Relaxed structures: Ge3N4

One point defect at a time was put into Ge3N4: N interstitial; O interstitial. The perfect cell has 28 atoms. Its lattice was held, and the atoms relaxed.

A neutral N interstitial in Ge3N4 (P31c), 28-atom cell, spin-polarized, relaxed in PBEsol (Quantum ESPRESSO):
29
Lattice="0 0 5.9513 8.2303 0 0 -4.1152 7.1277 0" pbc="T T T"
N -1.268 2.786 0.048
N 2.406 4.678 0.049
N -1.156 6.81 0.071
N 8.203 0.029 0.195
Ge 0.322 1.835 0.157
Ge -2.761 5.945 0.188
Ge 2.368 6.51 0.21
N 4.09 2.33 0.849
Ge 3.834 0.582 1.409
Ge 5.714 3.028 1.393
Ge 2.719 3.441 1.363
N 1.347 2.232 1.608
N 5.372 4.834 1.624
N 1.414 7.002 1.676
N 2.955 0.329 3.023
N 3.002 4.267 2.989
N 5.871 2.252 3.06
Ge 4.464 5.367 3.125
N 8.176 0.038 3.158
Ge 6.394 0.516 3.162
Ge 1.347 1.242 3.154
N -0.415 3.971 3.294
N 0.276 4.93 3.863
Ge -1.8 3.424 4.343
Ge 1.852 4.054 4.379
Ge -0.287 6.637 4.424
N 5.387 4.908 4.632
N 5.58 0.027 4.714
N 1.361 2.294 4.654

A neutral O interstitial in Ge3N4 (P31c), 28-atom cell, relaxed in PBEsol (Quantum ESPRESSO):
29
Lattice="0 0 5.9513 8.2303 0 0 -4.1152 7.1277 0" pbc="T T T"
N -1.309 2.769 0.014
Ge -2.734 5.959 0.108
Ge 2.333 6.542 0.135
Ge 0.235 1.797 0.211
N 4.069 7.115 0.178
N 4.079 2.388 0.988
Ge 2.659 3.49 1.284
Ge 3.827 0.6 1.364
Ge 5.74 3.078 1.366
N 5.572 0.026 1.623
N 1.3 2.292 1.622
N -2.794 4.877 1.576
N 2.917 4.441 2.914
N 2.944 0.267 2.957
N 6.438 2.469 2.959
N -0.012 0.063 3.107
Ge 6.477 0.642 3.119
Ge 4.543 5.438 3.069
Ge 1.4 1.26 3.155
O 3.24 3.171 3.687
N 0.005 4.755 3.96
Ge -1.419 3.637 4.328
Ge -0.265 6.543 4.317
Ge 1.648 4.003 4.385
N -2.766 4.912 4.544
N 5.579 0.014 4.581
N 1.031 2.276 4.609
N 2.28 4.714 5.947
N -1.132 6.857 5.927
